Relaxed structures: ScTaO4

Hydrostatic pressure was applied to ScTaO4. The atoms and the lattice relaxed at each pressure.

ScTaO4 (Cmc21), unstable to distortion according to a learned potential, relaxed in r2SCAN (VASP):
{"group": "Cmc2_1", "cell": {"a": 3.732, "b": 15.658, "c": 5.22}, "sites": [["O", "4a", 0, 0.1077, 0.8113], ["O", "4a", 0, 0.2923, 0.4406], ["O", "4a", 0, 0.3308, 0.9343], ["O", "4a", 0, 0.4881, 0.5318], ["Sc", "4a", 0, 0.2096, 0.1298], ["Ta", "4a", 0, 0.4124, 0.2188]]}

ScTaO4 (Cmc21), at 5 GPa, relaxed in r2SCAN (VASP):
{"group": "Cmc2_1", "cell": {"a": 3.719, "b": 15.248, "c": 5.152}, "sites": [["O", "4a", 0, 0.1072, 0.8017], ["O", "4a", 0, 0.2917, 0.4382], ["O", "4a", 0, 0.3321, 0.9261], ["O", "4a", 0, 0.4789, 0.5548], ["Sc", "4a", 0, 0.2063, 0.1302], ["Ta", "4a", 0, 0.4134, 0.2155]]}

ScTaO4 (Cmc21), at 10 GPa, relaxed in r2SCAN (VASP):
{"group": "Cmc2_1", "cell": {"a": 3.704, "b": 14.947, "c": 5.093}, "sites": [["O", "4a", 0, 0.1061, 0.7954], ["O", "4a", 0, 0.2915, 0.4372], ["O", "4a", 0, 0.3319, 0.9217], ["O", "4a", 0, 0.4733, 0.5675], ["Sc", "4a", 0, 0.2036, 0.1322], ["Ta", "4a", 0, 0.414, 0.2127]]}

ScTaO4 (Cmc21), at 15 GPa, relaxed in r2SCAN (VASP):
{"group": "Cmc2_1", "cell": {"a": 3.694, "b": 14.7, "c": 5.036}, "sites": [["O", "4a", 0, 0.105, 0.7895], ["O", "4a", 0, 0.2915, 0.4366], ["O", "4a", 0, 0.3309, 0.9193], ["O", "4a", 0, 0.469, 0.5767], ["Sc", "4a", 0, 0.2011, 0.1342], ["Ta", "4a", 0, 0.4143, 0.2103]]}
